Relaxed structures: Al6P5As

One point defect at a time was put into Al6P5As: As-on-P antisite (site 3 of 3); P-on-As antisite. The perfect cell has 48 atoms. Its lattice was held, and the atoms relaxed.

A neutral As-on-P antisite (site 3 of 3) in Al6P5As (P-4m2), 48-atom cell, relaxed in PBEsol (Quantum ESPRESSO):
{"group": "I-4m2", "cell": {"a": 7.783, "c": 32.993}, "sites": [["Al", "8i", 0, 0.2486, 0.376], ["Al", "8i", 0, 0.2496, 0.5412], ["Al", "8i", 0, 0.25, 0.2058], ["Al", "8i", 0, 0.25, 0.8764], ["Al", "8i", 0, 0.2505, 0.706], ["Al", "8i", 0, 0.2557, 0.0424], ["As", "2a", 0, 0, 0], ["As", "8h", 0.2499, 0.2501, 0.25], ["P", "2b", 0, 0, 0.5], ["P", "4e", 0, 0, 0.1647], ["P", "4e", 0, 0, 0.3347], ["P", "4f", 0, 0.5, 0.1647], ["P", "4f", 0, 0.5, 0.5001], ["P", "4f", 0, 0.5, 0.6647], ["P", "16j", 0.2487, 0.2489, 0.5828]]}

A neutral P-on-As antisite in Al6P5As (P-4m2), 48-atom cell, relaxed in PBEsol (Quantum ESPRESSO):
{"group": "I-4m2", "cell": {"a": 7.783, "c": 32.993}, "sites": [["Al", "8i", 0, 0.2444, 0.043], ["Al", "8i", 0, 0.2496, 0.7086], ["Al", "8i", 0, 0.2499, 0.8736], ["Al", "8i", 0, 0.25, 0.2088], ["Al", "8i", 0, 0.2504, 0.5442], ["Al", "8i", 0, 0.2514, 0.374], ["As", "2b", 0, 0, 0.5], ["As", "4f", 0, 0.5, 0.0001], ["P", "2a", 0, 0, 0], ["P", "4e", 0, 0, 0.1676], ["P", "4e", 0, 0, 0.333], ["P", "4f", 0, 0.5, 0.1676], ["P", "4f", 0, 0.5, 0.6676], ["P", "8h", 0.25, 0.25, 0.75], ["P", "16j", 0.2486, 0.249, 0.0849]]}
